Crystal record: Mn3CoMoGe3 (P6322)

This crystal was derived from Mn3Fe2Ge3 (P63/mcm) by replacing 50% of the Fe by Co in an ordered pattern, then replacing Fe by Mo.

How was it computed?
The geometry is from PBEsol (VASP, 500 eV cutoff) under symmetry constraints. Values from the machine-learned potential MACE-MPA-0 follow a separate relaxation.

Computing times, on virtual CPUs of a shared Intel Xeon server
Method | k-points | One run
PBEsol (VASP) | 6×6×7 | not given
MACE-MPA-0 | n/a | under 1 s on 1 CPU
PBEsol+DMFT (w2dynamics) | 6×6×6 | 15 min on 16 CPUs
One run is the wall time to compute the 16-atom cell from scratch, at fixed geometry with those k-points, plus any analysis of its bands, orbitals and charges, which differs between methods. DMFT's k-points and times are for primitive cells, which can have fewer atoms, and one run covers its bands and all the iterations of its loop.

The formation energy's elemental references include antiferromagnetic fcc Mn. Bulk Mn3CoMoGe3 was computed with parallel spins. At its relaxed geometry under PBEsol, one antiparallel start ends about 75 meV per magnetic atom higher, and no other order was tried.

Where are the atoms?
The crystal is hexagonal (P6322). Its primitive cell in POSCAR format:
Mn3CoMoGe3
1.0
7.1505 0 0
-3.5752 6.1925 0
0 0 4.9865
Mn Co Mo Ge
6 2 2 6
Direct
0.2453 0 0.25
0.7547 0 0.75
0.2453 0.2453 0.75
0.7547 0.7547 0.25
0 0.2453 0.25
0 0.7547 0.75
0.3333 0.6667 0
0.6667 0.3333 0.5
0.6667 0.3333 0
0.3333 0.6667 0.5
0.6103 0 0.25
0.3897 0 0.75
0.6103 0.6103 0.75
0.3897 0.3897 0.25
0 0.6103 0.25
0 0.3897 0.75

What does the calculation predict?
Method | Formation energy (eV/atom) | Spin moment per atom (μB) | Volume per atom (Å³) | Bulk modulus (GPa)
PBEsol | −0.046 | 1.30 | 13.80 | n/a
MACE-MPA-0 | −0.087 | n/a | 14.34 | 121

It has no band gap in PBEsol, and the states at the Fermi level are mainly Mn d and Co d. Dynamical mean-field theory (PBEsol+DMFT in w2dynamics; U = 7.3 eV and J = 0.88 eV on Co d; U = 6 eV and J = 0.76 eV on Mn d; U = 3.2 eV and J = 0.53 eV on Mo d) describes the paramagnet at 600 K. Such results depend on U and J. The paramagnet is a bad metal, in which d electrons of Mn scatter too strongly to form quasiparticles, so it has no mass enhancement. It has unscreened d moments of up to 3.1 μB.

What is known of its stability?
At 0 K, MACE-MPA-0 finds no imaginary vibration in a supercell of 32 atoms.